Relaxed structures: Ba2TiPbO6

In Ba2TiPbO6, every Ti atom was replaced by Zr or Sn. Each began in the structure of Ba2TiPbO6, and the atoms and the lattice relaxed within its symmetry.

Ba2TiPbO6 (P4/mmm), unstable to distortion according to a learned potential, relaxed in BLYP (SIESTA):
{"group": "P4/mmm", "cell": {"a": 4.291, "c": 8.525}, "sites": [["Ba", "2h", 0.5, 0.5, 0.2347], ["O", "2e", 0, 0.5, 0.5], ["O", "2f", 0, 0.5, 0], ["O", "2g", 0, 0, 0.2259], ["Pb", "1b", 0, 0, 0.5], ["Ti", "1a", 0, 0, 0]]}

Ba2ZrPbO6 (P4/mmm), unstable to distortion according to a learned potential, relaxed in BLYP (SIESTA):
{"group": "P4/mmm", "cell": {"a": 4.37, "c": 8.721}, "sites": [["Ba", "2h", 0.5, 0.5, 0.2477], ["O", "2e", 0, 0.5, 0.5], ["O", "2f", 0, 0.5, 0], ["O", "2g", 0, 0, 0.24], ["Pb", "1b", 0, 0, 0.5], ["Zr", "1a", 0, 0, 0]]}

Ba2ZrPbO6 (P4/mmm), held on the lattice of Ba2TiPbO6, relaxed in r2SCAN (our DFT code):
{"group": "P4/mmm", "cell": {"a": 4.153, "c": 8.261}, "sites": [["Ba", "2h", 0.5, 0.5, 0.2494], ["O", "2e", 0, 0.5, 0.5], ["O", "2f", 0, 0.5, 0], ["O", "2g", 0, 0, 0.2458], ["Pb", "1b", 0, 0, 0.5], ["Zr", "1a", 0, 0, 0]]}

Ba2ZrPbO6 (P4/mmm), held on the lattice of Ba2TiPbO6, relaxed in PBEsol (our DFT code):
{"group": "P4/mmm", "cell": {"a": 4.137, "c": 8.224}, "sites": [["Ba", "2h", 0.5, 0.5, 0.2488], ["O", "2e", 0, 0.5, 0.5], ["O", "2f", 0, 0.5, 0], ["O", "2g", 0, 0, 0.2452], ["Pb", "1b", 0, 0, 0.5], ["Zr", "1a", 0, 0, 0]]}

Ba2ZrPbO6 (P4/mmm), held on the lattice of Ba2TiPbO6, relaxed in BLYP (SIESTA):
{"group": "P4/mmm", "cell": {"a": 4.291, "c": 8.528}, "sites": [["Ba", "2h", 0.5, 0.5, 0.2483], ["O", "2e", 0, 0.5, 0.5], ["O", "2f", 0, 0.5, 0], ["O", "2g", 0, 0, 0.2422], ["Pb", "1b", 0, 0, 0.5], ["Zr", "1a", 0, 0, 0]]}
